Computed properties of HfTa2NbC4 (P4/mmm)

This crystal was built from TiTa2NbC4 (P4/mmm; itself made from TaC by substitution) by replacing Ti by Hf.

How was it computed?
Our DFT code relaxed the cell in r2SCAN, with our DFT code's soft PAW datasets, plane waves to 500 eV, Gaussian smearing of 0.1 eV. A copy was also relaxed with PBEsol (our DFT code), the machine-learned potential SevenNet-l3i5 and mBEEF (VASP).

Computing times, on virtual CPUs of a shared AMD EPYC server
Method | k-points | One run
r2SCAN (our DFT code) | 13×13×5 | 45 s on 1 CPU
r2SCAN (GPAW) | 13×13×5 | not given
PBEsol (our DFT code) | 13×13×5 | 27 s on 1 CPU
r2SCAN+rVV10 (VASP) | 13×13×5 | not given
mBEEF (VASP) | 13×13×5 | not given
HSE06 (our DFT code) | 11×11×4 | 31 s on 6 CPUs
HSEsol (our DFT code) | 11×11×4 | 30 s on 6 CPUs
SevenNet-l3i5 | n/a | under 1 s on 1 CPU
PBEsol+DMFT (w2dynamics) | 14×14×6 | not given
One run is the wall time to compute the 8-atom cell from scratch, at fixed geometry with those k-points, plus any analysis of its bands, orbitals and charges, which differs between methods. DMFT's k-points and times are for primitive cells, which can have fewer atoms, and one run covers its bands and all the iterations of its loop.

The formation energy's elemental references include diamond-cubic C. mBEEF is a meta-GGA that was fitted to molecules, solids and adsorption together. The density of states is a broadened average over interpolated bands, and can be 20% or more from the value at the Fermi level itself.

What does the calculation predict?
Property | r2SCAN | PBEsol | SevenNet-l3i5 | mBEEF
Formation energy (eV/atom) | −0.836 | −0.759 | −0.713 | −0.704
Volume per atom (Å³) | 11.45 | 11.24 | 11.61 | 11.22
Bulk modulus (GPa) | n/a | 312 | 296 | n/a
Density of states at E_F (states/eV per atom) | 0.30 | 0.31 | n/a | 0.29
Shear modulus (GPa) | n/a | 217 | 165 | n/a
Debye temperature from elasticity (K) | n/a | 610 | 538 | n/a
Highest phonon at Γ (cm⁻¹) | n/a | 640 | 657 | n/a

It has no band gap in r2SCAN. It has none in HSE06 or HSEsol either. Dynamical mean-field theory (PBEsol+DMFT in w2dynamics; U = 3 eV and J = 0.48 eV on Nb d) describes the paramagnet at 600 K. Such results depend on U and J. The paramagnet is a Fermi liquid. It has a mass enhancement of 1.0 and no large unscreened d moment.

What is known of its stability?
At 0 K, PBEsol finds an imaginary vibration in a supercell of 256 atoms, which may only come from too few k-points.

Where are the atoms?
The crystal is tetragonal (P4/mmm). Its primitive cell in extended XYZ format, in Å:
8
Lattice="3.19 0 0 0 3.19 0 0 0 9.0015" pbc="T T T"
C 0 0 2.234
C 1.595 1.595 4.501
C 0 0 6.767
C 1.595 1.595 0
Hf 0 0 4.501
Nb 0 0 0
Ta 1.595 1.595 2.209
Ta 1.595 1.595 6.793